Relaxed structures: KAlO2

In KAlO2, every Al atom was replaced by B, Fe or Tl. Each began in the structure of KAlO2, and the atoms and the lattice relaxed within its symmetry.

KAlO2 (Fd-3m), unstable to distortion according to a learned potential, relaxed in PBEsol (GPAW):
{"group": "Fd-3m", "origin": 2, "cell": {"a": 8.042}, "sites": [["Al", "8a", 0.125, 0.125, 0.125], ["K", "8b", 0.125, 0.125, 0.625], ["O", "16c", 0, 0, 0]]}

KFeO2 (Fd-3m), spin-polarized, not the ground state, unstable to distortion according to a learned potential, relaxed in PBEsol (GPAW):
{"group": "Fd-3m", "origin": 2, "cell": {"a": 8.293}, "sites": [["Fe", "8a", 0.125, 0.125, 0.125], ["K", "8b", 0.125, 0.125, 0.625], ["O", "16c", 0, 0, 0]]}

KFeO2 (Fd-3m), held on the lattice of KAlO2, spin-polarized, relaxed in PBEsol (GPAW):
{"group": "Fd-3m", "origin": 2, "cell": {"a": 8.042}, "sites": [["Fe", "8a", 0.125, 0.125, 0.125], ["K", "8b", 0.125, 0.125, 0.625], ["O", "16c", 0, 0, 0]]}
